Crystal record: Mo3S4Se2 (P-3m1)

This crystal was built from Sn3S4Se2 (P-3m1; itself made from SnS2 by substitution) by replacing Sn by Mo.

The DFT code relaxed the cell in rVV10, with the DFT code's soft PAW datasets, plane waves to 420 eV, Gaussian smearing of 0.1 eV.

Computing times, on virtual CPUs of a shared Intel Xeon (Granite Rapids) server
Method | k-points | One run
rVV10 | 10×10×2 | 61 s on 1 CPU
r2SCAN | 10×10×2 | 2.3 min on 2 CPUs
HSE06 | 6×6×1 | 3.7 min on 1 CPU
One run is the wall time to compute the 9-atom cell from scratch, at fixed geometry with those k-points, plus any analysis of its bands, orbitals and charges, which differs between methods.

A machine-learned potential finds that this structure, once disturbed, distorts and gains at least 97 meV per atom. The density of states is a broadened average over interpolated bands, and can be 20% or more from the value at the Fermi level itself. The formation energy's elemental references include the S8 molecule. The geometry comes from the rVV10 functional, which tends to make lattice constants too large, by up to about 3%.

Formation energy (eV/atom): rVV10 gives −0.597
Volume per atom (Å³): rVV10 gives 19.33
Density of states at E_F (states/eV per atom): rVV10 gives 0.46
Highest phonon at Γ (cm⁻¹): rVV10 gives 378

It has no band gap in rVV10.

At 0 K, rVV10 finds no imaginary vibration at the zone centre.

The crystal is trigonal (P-3m1). Its primitive cell in POSCAR format:
Mo3S4Se2
1.0
3.2767 0 0
-1.6384 2.8377 0
0 0 18.7072
S Se Mo
4 2 3
Direct
0.3333 0.6667 0.0836
0.6667 0.3333 0.2356
0.3333 0.6667 0.7644
0.6667 0.3333 0.9164
0.3333 0.6667 0.4134
0.6667 0.3333 0.5866
0 0 0
0 0 0.3178
0 0 0.6822